Crystal record: Te3MoO12 (Pmmm)

Te3MoO12 was built from W3MoO12 (Pmmm; itself made from WO3 by substitution) by replacing W by Te.

r2SCAN: meta-GGA DFT (VASP), gave the structure
PBEsol: plane-wave DFT (VASP), relaxed for itself
MACE-MPA-0: machine-learned potential, relaxed for itself

Computing times, on virtual CPUs of a shared Intel Xeon server
Method | k-points | One run
r2SCAN (VASP) | 8×6×3 | 6.9 min on 4 CPUs
PBEsol (VASP) | 8×6×3 | 3.1 min on 2 CPUs
rSCAN (VASP) | 8×6×3 | 9.6 min on 2 CPUs
MACE-MPA-0 | n/a | under 1 s on 1 CPU
One run is the wall time to compute the 16-atom cell from scratch, at fixed geometry with those k-points, plus any analysis of its bands, orbitals and charges, which differs between methods.

A machine-learned potential finds that this structure, once disturbed, distorts and gains at least 110 meV per atom. The density of states is a broadened average over interpolated bands, and can be 20% or more from the value at the Fermi level itself.

The crystal is orthorhombic (Pmmm). Its primitive cell in POSCAR format:
Te3MoO12
1.0
0 -3.7617 0
0 0 5.3192
-10.6335 0 0
O Mo Te
12 1 3
Direct
0 0.2494 0.3746
0.5 0 0.2527
0 0.2511 0.1251
0 0.7489 0.1251
0.5 0.5 0
0 0.7489 0.8749
0 0.2511 0.8749
0.5 0 0.7473
0 0.2494 0.6254
0 0.7506 0.6254
0.5 0.5 0.5
0 0.7506 0.3746
0 0.5 0.5
0 0 0.2489
0 0.5 0
0 0 0.7511

Property | r2SCAN | PBEsol | MACE-MPA-0
Formation energy (eV/atom) | −1.144 | −1.073 | n/a
Volume per atom (Å³) | 13.30 | 13.67 | 14.07
Density of states within 0.4 eV of E_F (states/eV per atom) | 0.21 | 0.29 | n/a

It has no band gap in r2SCAN, and the states at the Fermi level are mainly O p.

At 0 K, MACE-MPA-0 finds it unstable, with imaginary vibration at the zone centre (down to 213i cm⁻¹).